Tetragonal La2NiO2 from first principles

La2NiO2 was built from La2NiN2 (I4/mmm) by replacing N by O.

How was it computed?
r2SCAN: meta-GGA DFT (our DFT code), gave the structure
HSE06: hybrid DFT (our DFT code), relaxed for itself
PBEsol: plane-wave DFT (our DFT code), relaxed for itself

Computing times, on virtual CPUs of a shared AMD EPYC server
Method | k-points | One run
r2SCAN (our DFT code) | 11×11×11 | 87 s on 1 CPU
PBEsol (our DFT code) | 11×11×11 | 52 s on 1 CPU
r2SCAN+rVV10 (VASP) | 11×11×11 | not given
HSE06 (our DFT code) | 9×9×9 | 56 s on 8 CPUs
HSE12 (our DFT code) | 9×9×9 | 56 s on 8 CPUs
PBEsol+DMFT (w2dynamics) | 10×10×10 | not given
One run is the wall time to compute the 5-atom cell from scratch, at fixed geometry with those k-points, plus any analysis of its bands, orbitals and charges, which differs between methods. DMFT's k-points and times are for primitive cells, which can have fewer atoms, and one run covers its bands and all the iterations of its loop.

r2SCAN tends to overstate a metal's moments. HSE06 tends to make a metal's bands too wide and its moments too large, so a GGA is often nearer to measurement. The density of states is a broadened average over interpolated bands, and can be 20% or more from the value at the Fermi level itself. Bulk La2NiO2 was computed with parallel spins. At its relaxed geometry under PBEsol, the lower of two antiparallel starts ends within 15 meV per magnetic atom, so the true order is left open. That test may not hold for r2SCAN, which finds much larger moments. A review of the runs doubts the highest phonon at Γ, volume per atom, density of states, spin moment per atom and formation energy from r2SCAN (our DFT code), PBEsol (our DFT code), r2SCAN+rVV10 (VASP) and PBEsol+DMFT (w2dynamics), as the cell's symmetry or starting geometry may have kept it from a lower structure.

Where are the atoms?
The crystal is tetragonal (I4/mmm). Its primitive cell in fractional coordinates:
a, b, c = 3.573, 3.573, 7.12 Å; α, β, γ = 104.53°, 75.47°, 90°
O 0.1704 0.8296 0.6593
O 0.8296 0.1704 0.3407
Ni 0 0 0
La 0.3592 0.6408 0.2815
La 0.6408 0.3592 0.7185

What does the calculation predict?
Property | r2SCAN | HSE06 | PBEsol
Formation energy (eV/atom) | −2.263 | −2.261 | −2.105
Spin moment per atom (μB) | 0.21 | 0.20 | 0.10
Volume per atom (Å³) | 16.99 | 17.28 | 16.50
Density of states at E_F (states/eV per atom) | 0.33 | 0.24 | 0.64
Highest phonon at Γ (cm⁻¹) | 292 | 302 | 303

It has no band gap in r2SCAN. It has none in HSE06 or HSE12 either. Dynamical mean-field theory (PBEsol+DMFT in w2dynamics; U = 8.9 eV and J = 0.93 eV on Ni d; a static U of 8 eV on O p; no 4f states) describes the paramagnet at 600 K. Such results depend on U and J, and some true Mott insulators stay metals. The paramagnet is a metal whose quasiparticles are damped, so its mass enhancement is rough. It has a mass enhancement of 4.8 and unscreened d moments of up to 0.8 μB.

What is known of its stability?
At 0 K, r2SCAN finds no imaginary vibration at the zone centre, though PBEsol finds it unstable against strain.